Relaxed structures: Hf4TiN4

In Hf4TiN4, every Ti atom was replaced by Cr, Ru or W. Each began in the structure of Hf4TiN4, and the atoms and the lattice relaxed within its symmetry.

Hf4TiN4 (I4/m), relaxed in PBEsol (VASP):
{"group": "I4/m", "cell": {"a": 6.97, "c": 4.508}, "sites": [["Hf", "8h", 0.1062, 0.6949, 0.5], ["N", "8h", 0.098, 0.7025, 0], ["Ti", "2a", 0, 0, 0]]}

Hf4TiN4 (I4/m), relaxed in BEEF-vdW (VASP):
{"group": "I4/m", "cell": {"a": 7.042, "c": 4.563}, "sites": [["Hf", "8h", 0.1057, 0.6961, 0.5], ["N", "8h", 0.0979, 0.7015, 0], ["Ti", "2a", 0, 0, 0]]}

Hf4CrN4 (I4/m), spin-polarized, relaxed in BEEF-vdW (VASP):
{"group": "I4/m", "cell": {"a": 6.952, "c": 4.519}, "sites": [["Cr", "2a", 0, 0, 0], ["Hf", "8h", 0.1031, 0.7014, 0.5], ["N", "8h", 0.0975, 0.7016, 0]]}

Hf4RuN4 (I4/m), relaxed in PBEsol (VASP):
{"group": "I4/m", "cell": {"a": 6.999, "c": 4.437}, "sites": [["Hf", "8h", 0.1123, 0.6945, 0.5], ["N", "8h", 0.1012, 0.6948, 0], ["Ru", "2a", 0, 0, 0]]}

Hf4RuN4 (I4/m), relaxed in BEEF-vdW (VASP):
{"group": "I4/m", "cell": {"a": 7.11, "c": 4.48}, "sites": [["Hf", "8h", 0.1145, 0.6941, 0.5], ["N", "8h", 0.1029, 0.6904, 0], ["Ru", "2a", 0, 0, 0]]}

Hf4WN4 (I4/m), relaxed in PBEsol (VASP):
{"group": "I4/m", "cell": {"a": 6.933, "c": 4.492}, "sites": [["Hf", "8h", 0.0991, 0.7019, 0.5], ["N", "8h", 0.0981, 0.6995, 0], ["W", "2a", 0, 0, 0]]}

Hf4WN4 (I4/m), relaxed in BEEF-vdW (VASP):
{"group": "I4/m", "cell": {"a": 7.013, "c": 4.538}, "sites": [["Hf", "8h", 0.099, 0.7033, 0.5], ["N", "8h", 0.0985, 0.6974, 0], ["W", "2a", 0, 0, 0]]}

Hf4CrN4 (I4/m), held on the lattice of Hf4TiN4, spin-polarized, relaxed in r2SCAN (VASP):
{"group": "I4/m", "cell": {"a": 6.997, "c": 4.543}, "sites": [["Cr", "2a", 0, 0, 0], ["Hf", "8h", 0.1064, 0.697, 0.5], ["N", "8h", 0.0973, 0.7032, 0]]}

Hf4CrN4 (I4/m), held on the lattice of Hf4TiN4, spin-polarized, relaxed in PBEsol (VASP):
{"group": "I4/m", "cell": {"a": 6.97, "c": 4.507}, "sites": [["Cr", "2a", 0, 0, 0], ["Hf", "8h", 0.1053, 0.6983, 0.5], ["N", "8h", 0.0977, 0.703, 0]]}

Hf4CrN4 (I4/m), held on the lattice of Hf4TiN4, spin-polarized, relaxed in BEEF-vdW (VASP):
{"group": "I4/m", "cell": {"a": 7.042, "c": 4.563}, "sites": [["Cr", "2a", 0, 0, 0], ["Hf", "8h", 0.1054, 0.6993, 0.5], ["N", "8h", 0.0983, 0.7003, 0]]}
